V4CN3 (P2/m)

V4CN3 was built from Nb4CN3 (P2/m; itself made from NbN by substitution) by replacing Nb by V.

Method
We optimised the atoms and lattice with plane-wave r2SCAN, keeping the symmetry. For comparison we relaxed it with the hybrid HSE06 and PBEsol.

Computing times, on virtual CPUs of a shared AMD EPYC server
Method | k-points | One run
r2SCAN | 7×12×7 | 60 s on 1 CPU
PBEsol | 7×12×7 | 39 s on 1 CPU
r2SCAN+SOC | 7×12×7 | 70 s on 2 CPUs
HSE06 | 6×10×6 | 90 s on 2 CPUs
HSE12 | 6×10×6 | 1.7 min on 2 CPUs
PBEsol+DMFT (w2dynamics) | 12×8×8 | not given
One run is the wall time to compute the 8-atom cell from scratch, at fixed geometry with those k-points, plus any analysis of its bands, orbitals and charges, which differs between methods. DMFT's k-points and times are for primitive cells, which can have fewer atoms, and one run covers its bands and all the iterations of its loop.

The formation energy's elemental references include diamond-cubic C. The resistivity is only the part that phonons cause in a perfect, ordered crystal, by the Boltzmann equation with harmonic phonons and no thermal expansion. In tests, half of 74 compounds measured 1.1 to 2 times r2SCAN's value, or 1.2 to 2.1 times PBEsol's, in part from their defects. A quarter measured more, carbides often several times as much, and a few about a third less than was computed. The mean over directions is the inverse of the mean conductivity, and is near a polycrystal's value. HSE06 tends to make a metal's bands too wide and its moments too large, so a GGA is often nearer to measurement.

Structure
The crystal is monoclinic (P2/m). Its primitive cell in extended XYZ format, in Å:
8
Lattice="4.8277 0 -0.0002 0 2.7846 0 -0.0001 0 5.0962" pbc="T T T"
C 2.414 1.392 0
N 0 0 2.548
N 0 0 0
N 2.414 1.392 2.548
V 0.804 1.392 3.821
V 1.607 0 1.252
V 3.22 0 3.844
V 4.023 1.392 1.275

Stability
At 0 K, r2SCAN finds no imaginary vibration in a supercell of 128 atoms.

Properties
Formation energy (eV/atom): r2SCAN gives −1.041, HSE06 gives −0.982, PBEsol gives −1.049
Volume per atom (Å³): r2SCAN gives 8.56, HSE06 gives 8.35, PBEsol gives 8.40
Resistivity from phonons at 300 K (mean over directions), in μΩ cm: r2SCAN gives 36.6, PBEsol gives 26.7
Bulk modulus (GPa): PBEsol gives 344

It has no band gap in r2SCAN, and the states at the Fermi level are mainly V d. It has none in HSE06 or HSE12 either. Dynamical mean-field theory (PBEsol+DMFT in w2dynamics; U = 5.8 eV and J = 0.64 eV on V d; a static U of 6 eV on N p) describes the paramagnet at 600 K. Such results depend on U and J, and some true Mott insulators stay metals. The paramagnet is a Fermi liquid. It has a mass enhancement of 1.3 and no large unscreened d moment.

Experiment
A sample of this composition has been made, with a cell that fits Fm-3m (Roldán et al., 2014).